Relaxed structures: Ba3GaN3

The outermost plane of Ga on both faces of a (0001) film of Ba3GaN3 was replaced by Al, Sc or In. The film has 21 atoms in its cell. They relaxed, at the in-plane lattice that an earlier step gave it.

A (0001) film of Ba3GaN3, about 8 Å thick (on the ordered crystal's own axes), relaxed in PBEsol (Quantum ESPRESSO):
21
Lattice="7.9395 0 0 -3.9697 6.8758 0 0 0 18.6961" pbc="T T F"
Ba 5.374 0.411 6.533
Ba 1.639 2.016 6.533
Ba 4.896 4.448 6.533
Ga 0 4.584 6.482
N -0.863 2.876 6.611
N 1.911 4.69 6.611
N -1.048 6.186 6.611
N 5.081 0.727 9.348
N 2.059 2.112 9.348
Ga 3.97 2.292 9.348
Ba -0.869 2.496 9.348
N 4.77 4.037 9.348
Ba 2.243 4.875 9.348
Ba -1.374 6.38 9.348
N -0.863 2.876 12.085
N 1.911 4.69 12.085
N -1.048 6.186 12.085
Ba 5.374 0.411 12.163
Ba 1.639 2.016 12.163
Ba 4.896 4.448 12.163
Ga 0 4.584 12.214

A (0001) film of Ba3GaN3, about 8 Å thick (on the ordered crystal's own axes), with Al for the outermost Ga, relaxed in PBEsol (Quantum ESPRESSO):
21
Lattice="7.9395 0 0 -3.9697 6.8758 0 0 0 18.7322" pbc="T T F"
Al 0 4.584 6.508
Ba 5.368 0.418 6.563
Ba 1.648 2.018 6.563
N -0.819 2.918 6.645
Ba 4.893 4.44 6.563
N 1.852 4.707 6.645
N -1.033 6.126 6.645
N 5.078 0.727 9.366
N 2.061 2.114 9.366
Ga 3.97 2.292 9.366
Ba -0.862 2.501 9.366
N 4.77 4.034 9.366
Ba 2.235 4.879 9.366
Ba -1.373 6.372 9.366
N -0.819 2.918 12.087
N 1.852 4.707 12.087
N -1.033 6.126 12.087
Ba 5.368 0.418 12.169
Ba 1.648 2.018 12.169
Ba 4.893 4.44 12.169
Al 0 4.584 12.224

A (0001) film of Ba3GaN3, about 8 Å thick (on the ordered crystal's own axes), with Sc for the outermost Ga, relaxed in PBEsol (Quantum ESPRESSO):
21
Lattice="7.9395 0 0 -3.9697 6.8758 0 0 0 18.7322" pbc="T T F"
Sc 0 4.584 6.037
Ba 5.447 0.514 6.621
Ba 1.692 1.902 6.621
N -0.82 2.808 6.633
Ba 4.771 4.46 6.621
N 1.949 4.762 6.633
N -1.128 6.183 6.633
N 5.121 0.765 9.366
N 2.072 2.059 9.366
Ga 3.97 2.292 9.366
Ba -0.837 2.587 9.366
N 4.717 4.052 9.366
Ba 2.148 4.857 9.366
Ba -1.311 6.307 9.366
Ba 5.447 0.514 12.111
Ba 1.692 1.902 12.111
N -0.82 2.808 12.099
Ba 4.771 4.46 12.111
N 1.949 4.762 12.099
N -1.128 6.183 12.099
Sc 0 4.584 12.695

A (0001) film of Ba3GaN3, about 8 Å thick (on the ordered crystal's own axes), with In for the outermost Ga, relaxed in PBEsol (Quantum ESPRESSO):
21
Lattice="7.9395 0 0 -3.9697 6.8758 0 0 0 18.7322" pbc="T T F"
In 0 4.584 6.352
Ba 5.437 0.491 6.543
Ba 1.677 1.921 6.543
Ba 4.795 4.463 6.543
N -0.945 2.707 6.586
N 2.098 4.704 6.586
N -1.153 6.341 6.586
N 5.097 0.738 9.366
N 2.06 2.093 9.366
Ga 3.97 2.292 9.366
Ba -0.871 2.504 9.366
N 4.752 4.045 9.366
Ba 2.237 4.869 9.366
Ba -1.365 6.378 9.366
N -0.945 2.707 12.146
N 2.098 4.704 12.146
N -1.153 6.341 12.146
Ba 5.437 0.491 12.189
Ba 1.677 1.921 12.189
Ba 4.795 4.463 12.189
In 0 4.584 12.38
